Relaxed structures: SnSiGe2

Films of SnSiGe2 with (10-10) faces were cut to different thicknesses. Hydrogen caps every broken bond. Indices refer to the conventional cell of the ordered crystal (P63mc). The in-plane lattice was held at the bulk's, and all atoms relaxed.

SnSiGe2 (P63mc), relaxed in PBEsol (GPAW):
{"group": "P6_3mc", "cell": {"a": 4.123, "c": 13.553}, "sites": [["Ge", "2a", 0, 0, 0.4003], ["Ge", "2b", "1/3", "2/3", 0.342], ["Si", "2b", "1/3", "2/3", 0.163], ["Sn", "2a", 0, 0, 0.0947]]}

The (10-10) surface of SnSiGe2 (P63mc), 3.6 Å film, hydrogen-capped, relaxed in PBEsol (GPAW):
16
Lattice="4.1231 0 0 0 13.5531 0 0 0 18.342" pbc="T T F"
H 0 1.692 6.516
H 0 5.107 6.65
H 2.062 11.686 7.464
H 2.062 8.575 7.831
Ge 0 2.164 8.004
Si 0 4.566 8.056
Ge 2.062 1.298 9.032
Sn 2.062 12.246 9.092
Sn 2.062 5.47 9.25
Ge 2.062 8.074 9.31
Ge 0 8.941 10.338
Si 0 11.343 10.286
H 2.062 1.799 10.511
H 2.062 4.91 10.878
H 0 11.883 11.692
H 0 8.468 11.826

The (10-10) surface of SnSiGe2 (P63mc), 7.1 Å film, hydrogen-capped, relaxed in PBEsol (GPAW):
24
Lattice="4.1231 0 0 0 13.5531 0 0 0 21.913" pbc="T T F"
H 0 4.985 6.52
H 0 1.567 6.667
H 2.062 11.801 7.481
H 2.062 8.673 7.819
Si 0 4.561 7.968
Ge 0 2.157 8.118
Sn 2.062 12.269 9.145
Ge 2.062 1.341 9.222
Sn 2.062 5.492 9.159
Ge 2.062 8.108 9.281
Si 0 11.343 10.35
Ge 0 8.921 10.38
Ge 2.062 2.145 11.533
Si 2.062 4.567 11.563
Ge 0 1.332 12.632
Ge 0 8.118 12.691
Sn 0 5.492 12.768
Sn 0 12.268 12.754
Ge 2.062 8.933 13.795
Si 2.062 11.337 13.945
H 0 1.896 14.094
H 0 5.024 14.432
H 2.062 8.344 15.246
H 2.062 11.762 15.393

The (10-10) surface of SnSiGe2 (P63mc), 10.7 Å film, hydrogen-capped, relaxed in PBEsol (GPAW):
32
Lattice="4.1231 0 0 0 13.5531 0 0 0 25.4839" pbc="T T F"
H 0 4.934 6.477
H 0 1.522 6.722
H 2.062 11.854 7.447
Si 0 4.55 7.935
H 2.062 8.719 7.876
Ge 0 2.151 8.158
Sn 2.062 5.491 9.116
Sn 2.062 12.27 9.125
Ge 2.062 1.341 9.274
Ge 2.062 8.104 9.319
Si 0 11.335 10.319
Ge 0 8.915 10.425
Si 2.062 4.584 11.528
Ge 2.062 2.156 11.59
Ge 0 1.353 12.727
Sn 0 12.268 12.722
Sn 0 5.492 12.762
Ge 0 8.129 12.757
Ge 2.062 8.933 13.894
Si 2.062 11.36 13.956
Ge 0 2.138 15.059
Si 0 4.559 15.165
Ge 2.062 1.327 16.165
Ge 2.062 8.118 16.21
Sn 2.062 5.494 16.359
Sn 2.062 12.268 16.368
Ge 0 8.927 17.326
Si 0 11.326 17.549
H 2.062 1.943 17.608
H 2.062 5.078 18.037
H 0 8.299 18.762
H 0 11.71 19.007

The (10-10) surface of SnSiGe2 (P63mc), 14.3 Å film, hydrogen-capped, relaxed in PBEsol (GPAW):
40
Lattice="4.1231 0 0 0 13.5531 0 0 0 29.0549" pbc="T T F"
H 0 4.902 6.454
H 0 1.498 6.759
H 2.062 11.883 7.425
Si 0 4.543 7.919
H 2.062 8.744 7.915
Ge 0 2.148 8.186
Sn 2.062 5.491 9.094
Sn 2.062 12.269 9.11
Ge 2.062 1.338 9.304
Ge 2.062 8.101 9.348
Si 0 11.334 10.301
Ge 0 8.915 10.457
Si 2.062 4.581 11.504
Ge 2.062 2.156 11.622
Sn 0 5.493 12.73
Sn 0 12.271 12.7
Ge 0 1.356 12.771
Ge 0 8.127 12.792
Ge 2.062 8.927 13.939
Si 2.062 11.354 13.922
Ge 0 2.15 15.116
Si 0 4.578 15.133
Ge 2.062 1.35 16.263
Ge 2.062 8.133 16.284
Sn 2.062 12.269 16.325
Sn 2.062 5.494 16.355
Ge 0 8.933 17.433
Si 0 11.358 17.551
Ge 2.062 2.138 18.598
Si 2.062 4.557 18.754
Ge 0 1.324 19.707
Ge 0 8.114 19.751
Sn 0 5.492 19.945
Sn 0 12.267 19.961
Ge 2.062 8.924 20.869
H 0 1.967 21.14
Si 2.062 11.32 21.136
H 0 5.106 21.63
H 2.062 8.275 22.296
H 2.062 11.679 22.601
